Relaxed structures: CeO2

The amount of La in CeO2 was varied, by putting it in place of one Ce atom in cells of 24 and 12 atoms. In each cell the atoms and the lattice relaxed.

CeO2 (Fm-3m), relaxed in PW91 (GPAW):
{"group": "Fm-3m", "cell": {"a": 5.466}, "sites": [["Ce", "4a", 0, 0, 0], ["O", "8c", 0.25, 0.25, 0.25]]}

CeO2 (Fm-3m), relaxed in SCAN (GPAW):
{"group": "Fm-3m", "cell": {"a": 5.434}, "sites": [["Ce", "4a", 0, 0, 0], ["O", "8c", 0.25, 0.25, 0.25]]}

CeO2 (Fm-3m), relaxed in PBE+D3 (CP2K):
{"group": "Fm-3m", "cell": {"a": 5.45}, "sites": [["Ce", "4a", 0, 0, 0], ["O", "8c", 0.25, 0.25, 0.25]]}

La substituting for Ce in CeO2 (Fm-3m), 25% La, spin-polarized, relaxed in PBEsol (VASP):
{"group": "Pm-3m", "cell": {"a": 5.461}, "sites": [["Ce", "3c", 0, 0.5, 0.5], ["La", "1a", 0, 0, 0], ["O", "8g", 0.2566, 0.2566, 0.2566]]}

La substituting for Ce in CeO2 (Fm-3m), 25% La, spin-polarized, relaxed in PBE+D3 (CP2K):
{"group": "Pm-3m", "cell": {"a": 5.52}, "sites": [["Ce", "3c", 0, 0.5, 0.5], ["La", "1a", 0, 0, 0], ["O", "8g", 0.257, 0.257, 0.257]]}
